Relaxed structures: CdBe3S3Se

In CdBe3S3Se, one S atom in 12 (site 1 of 3) was replaced by As or Sb. All runs used one cell of 32 atoms, in which the atoms and the lattice relaxed.

CdBe3S3Se (P3m1), relaxed in r2SCAN (VASP):
{"group": "P3m1", "cell": {"a": 3.642, "c": 12.26}, "sites": [["Be", "1a", 0, 0, 0.5044], ["Be", "1b", "1/3", "2/3", 0.2785], ["Be", "1c", "2/3", "1/3", 0.7286], ["Cd", "1a", 0, 0, 0.0027], ["S", "1a", 0, 0, 0.6742], ["S", "1b", "1/3", "2/3", 0.4492], ["S", "1c", "2/3", "1/3", 0.8977], ["Se", "1a", 0, 0, 0.2146]]}

As substituting for S (site 1 of 3) in CdBe3S3Se (P3m1), 1 in 12, relaxed in r2SCAN (VASP):
{"group": "P3m1", "cell": {"a": 7.255, "c": 12.405}, "sites": [["As", "1a", 0, 0, 0.8951], ["Be", "1a", 0, 0, 0.7179], ["Be", "1b", "1/3", "2/3", 0.2817], ["Be", "1c", "2/3", "1/3", 0.5049], ["Be", "3d", 0.0003, 0.5001, 0.728], ["Be", "3d", 0.1674, 0.3349, 0.5031], ["Be", "3d", 0.335, 0.1675, 0.2796], ["Cd", "1c", "2/3", "1/3", 0.9994], ["Cd", "3d", 0.166, 0.332, 0.0092], ["S", "1b", "1/3", "2/3", 0.4494], ["S", "1c", "2/3", "1/3", 0.6742], ["S", "3d", 0.0049, 0.5024, 0.8971], ["S", "3d", 0.1676, 0.3352, 0.6711], ["S", "3d", 0.3345, 0.1672, 0.449], ["Se", "1c", "2/3", "1/3", 0.2122], ["Se", "3d", 0.1675, 0.335, 0.2181]]}

As substituting for S (site 1 of 3) in CdBe3S3Se (P3m1), 1 in 12, relaxed in PBEsol (VASP):
{"group": "P3m1", "cell": {"a": 7.195, "c": 12.324}, "sites": [["As", "1a", 0, 0, 0.8942], ["Be", "1a", 0, 0, 0.7164], ["Be", "1b", "1/3", "2/3", 0.2817], ["Be", "1c", "2/3", "1/3", 0.5047], ["Be", "3d", 0.0002, 0.5001, 0.7277], ["Be", "3d", 0.1674, 0.3348, 0.5025], ["Be", "3d", 0.3354, 0.1677, 0.2796], ["Cd", "1c", "2/3", "1/3", 0.9992], ["Cd", "3d", 0.1657, 0.3314, 0.0098], ["S", "1b", "1/3", "2/3", 0.4498], ["S", "1c", "2/3", "1/3", 0.6745], ["S", "3d", 0.0056, 0.5028, 0.8971], ["S", "3d", 0.1677, 0.3353, 0.6712], ["S", "3d", 0.3346, 0.1673, 0.4494], ["Se", "1c", "2/3", "1/3", 0.212], ["Se", "3d", 0.1675, 0.335, 0.2185]]}

Sb substituting for S (site 1 of 3) in CdBe3S3Se (P3m1), 1 in 12, relaxed in r2SCAN (VASP):
{"group": "P3m1", "cell": {"a": 7.271, "c": 12.528}, "sites": [["Be", "1a", 0, 0, 0.7078], ["Be", "1b", "1/3", "2/3", 0.2851], ["Be", "1c", "2/3", "1/3", 0.5051], ["Be", "3d", 0.0006, 0.5003, 0.727], ["Be", "3d", 0.1679, 0.3358, 0.5019], ["Be", "3d", 0.3371, 0.1685, 0.2803], ["Cd", "1c", "2/3", "1/3", 0.9958], ["Cd", "3d", 0.1741, 0.3482, 0.0155], ["S", "1b", "1/3", "2/3", 0.4502], ["S", "1c", "2/3", "1/3", 0.6737], ["S", "3d", 0.0059, 0.5029, 0.8951], ["S", "3d", 0.168, 0.3361, 0.668], ["S", "3d", 0.3354, 0.1677, 0.4486], ["Sb", "1a", 0, 0, 0.8968], ["Se", "1c", "2/3", "1/3", 0.2103], ["Se", "3d", 0.1683, 0.3366, 0.2219]]}

Sb substituting for S (site 1 of 3) in CdBe3S3Se (P3m1), 1 in 12, relaxed in PBEsol (VASP):
{"group": "P3m1", "cell": {"a": 7.205, "c": 12.454}, "sites": [["Be", "1a", 0, 0, 0.7067], ["Be", "1b", "1/3", "2/3", 0.2854], ["Be", "1c", "2/3", "1/3", 0.505], ["Be", "3d", 0.0006, 0.5003, 0.7265], ["Be", "3d", 0.1677, 0.3355, 0.5013], ["Be", "3d", 0.3375, 0.1688, 0.2804], ["Cd", "1c", "2/3", "1/3", 0.9961], ["Cd", "3d", 0.1745, 0.349, 0.0162], ["S", "1b", "1/3", "2/3", 0.4506], ["S", "1c", "2/3", "1/3", 0.6739], ["S", "3d", 0.006, 0.503, 0.8949], ["S", "3d", 0.1681, 0.3363, 0.6681], ["S", "3d", 0.3355, 0.1677, 0.449], ["Sb", "1a", 0, 0, 0.896], ["Se", "1c", "2/3", "1/3", 0.2101], ["Se", "3d", 0.1683, 0.3365, 0.2224]]}
